Relaxed structures: AlGaCl6

In a sheet of AlGaCl6, one Ga atom in 4 was replaced by Zn, Hg or Pb. All runs used one cell of 32 atoms, in which the atoms and the in-plane lattice relaxed.

A sheet of AlGaCl6, relaxed in PBEsol (GPAW):
32
Lattice="-5.987 -10.3609 0 11.9663 -0.0044 0 0 0 15.7129" pbc="T T F"
Cl -3.447 -9.643 6.508
Cl 2.536 -9.645 6.508
Cl -0.65 -7.74 6.508
Cl 5.333 -7.743 6.508
Cl -3.391 -5.931 6.508
Cl 2.592 -5.933 6.508
Cl -0.453 -4.462 6.508
Cl 5.53 -4.464 6.508
Cl 2.344 -2.56 6.508
Cl 8.327 -2.562 6.508
Cl -0.397 -0.751 6.508
Cl 5.586 -0.753 6.508
Ga -1.499 -9.499 7.856
Ga 4.484 -9.501 7.856
Al -1.498 -6.045 7.856
Al 4.485 -6.047 7.856
Ga 1.494 -4.319 7.856
Ga 7.477 -4.321 7.856
Al 1.495 -0.864 7.856
Al 7.479 -0.866 7.856
Cl -5.535 -9.642 9.205
Cl 0.448 -9.644 9.205
Cl -2.347 -7.74 9.205
Cl 3.636 -7.742 9.205
Cl 0.395 -5.933 9.205
Cl 6.378 -5.935 9.205
Cl -2.541 -4.461 9.205
Cl 3.442 -4.464 9.205
Cl 0.646 -2.559 9.205
Cl 6.629 -2.562 9.205
Cl 3.388 -0.752 9.205
Cl 9.371 -0.754 9.205

Zn substituting for Ga in a sheet of AlGaCl6, 1 in 4, spin-polarized, relaxed in PBEsol (GPAW):
32
Lattice="-5.9895 -10.3652 0 11.9713 -0.0044 0 0 0 15.7129" pbc="T T F"
Cl -3.484 -9.669 6.497
Cl 2.554 -9.647 6.506
Cl -0.652 -7.702 6.497
Cl 5.344 -7.74 6.508
Cl -3.402 -5.92 6.506
Cl 2.594 -5.946 6.508
Cl -0.458 -4.459 6.513
Cl 5.523 -4.462 6.508
Cl 2.338 -2.576 6.506
Cl 8.337 -2.562 6.513
Cl -0.4 -0.757 6.513
Cl 5.625 -0.773 6.497
Zn -1.5 -9.503 7.856
Ga 4.486 -9.495 7.856
Al -1.499 -6.069 7.856
Al 4.487 -6.049 7.856
Ga 1.503 -4.325 7.856
Ga 7.472 -4.327 7.856
Al 1.515 -0.853 7.856
Al 7.462 -0.856 7.856
Cl 0.484 -9.67 9.215
Cl -5.554 -9.644 9.207
Cl -2.347 -7.701 9.215
Cl 3.629 -7.74 9.205
Cl 0.405 -5.922 9.207
Cl 6.38 -5.947 9.205
Cl -2.538 -4.458 9.2
Cl 3.452 -4.461 9.205
Cl 0.64 -2.559 9.2
Cl 6.639 -2.578 9.207
Cl 3.353 -0.772 9.215
Cl 9.377 -0.761 9.2

Hg substituting for Ga in a sheet of AlGaCl6, 1 in 4, spin-polarized, relaxed in PBEsol (GPAW):
32
Lattice="-6.0629 -10.4924 0 12.1181 -0.0045 0 0 0 15.7129" pbc="T T F"
Cl -3.672 -9.852 6.446
Cl -0.643 -7.638 6.446
Cl 5.823 -0.876 6.446
Cl 2.611 -9.791 6.513
Cl 5.386 -7.836 6.513
Cl -3.434 -5.958 6.513
Cl 2.637 -5.998 6.513
Cl -0.452 -4.465 6.517
Cl 5.603 -4.537 6.513
Cl 2.331 -2.617 6.513
Cl 8.475 -2.628 6.517
Cl -0.452 -0.781 6.517
Hg -1.518 -9.62 7.856
Ga 4.541 -9.606 7.856
Al 4.542 -6.124 7.856
Al -1.517 -6.046 7.856
Ga 1.527 -4.381 7.856
Ga 7.558 -4.384 7.856
Al 1.449 -0.913 7.856
Al 7.639 -0.915 7.856
Cl -5.648 -9.788 9.2
Cl 3.697 -7.835 9.2
Cl 0.4 -5.959 9.2
Cl 6.447 -6 9.2
Cl -2.581 -4.464 9.196
Cl 3.483 -4.536 9.2
Cl 0.611 -2.625 9.196
Cl 6.755 -2.619 9.2
Cl 9.54 -0.785 9.196
Cl 0.636 -9.854 9.267
Cl -2.392 -7.637 9.267
Cl 3.265 -0.875 9.267

Pb substituting for Ga in a sheet of AlGaCl6, 1 in 4, spin-polarized, relaxed in PBEsol (GPAW):
32
Lattice="-6.1071 -10.5689 0 12.2065 -0.0045 0 0 0 15.7129" pbc="T T F"
Cl -3.762 -9.973 6.405
Cl -0.659 -7.614 6.405
Cl 5.94 -0.913 6.405
Cl 2.636 -9.874 6.526
Cl 5.408 -7.895 6.515
Cl -3.452 -5.99 6.526
Cl 2.663 -6.026 6.515
Cl 5.655 -4.583 6.515
Cl -0.451 -4.462 6.519
Cl 8.566 -2.668 6.519
Cl 2.335 -2.636 6.526
Cl 11.718 -0.805 6.519
Pb -1.529 -9.69 7.856
Ga 4.574 -9.682 7.856
Al 4.575 -6.168 7.856
Al -1.528 -6.027 7.856
Ga 1.533 -4.41 7.856
Ga 7.619 -4.412 7.856
Al 1.405 -0.951 7.856
Al 7.749 -0.953 7.856
Cl -5.695 -9.871 9.187
Cl 3.741 -7.895 9.197
Cl 0.396 -5.991 9.187
Cl 6.488 -6.027 9.197
Cl 3.497 -4.582 9.197
Cl 9.602 -4.466 9.194
Cl 0.587 -2.666 9.194
Cl 6.818 -2.638 9.187
Cl 9.643 -0.804 9.194
Cl 0.703 -9.975 9.308
Cl -2.399 -7.613 9.308
Cl 3.214 -0.912 9.308
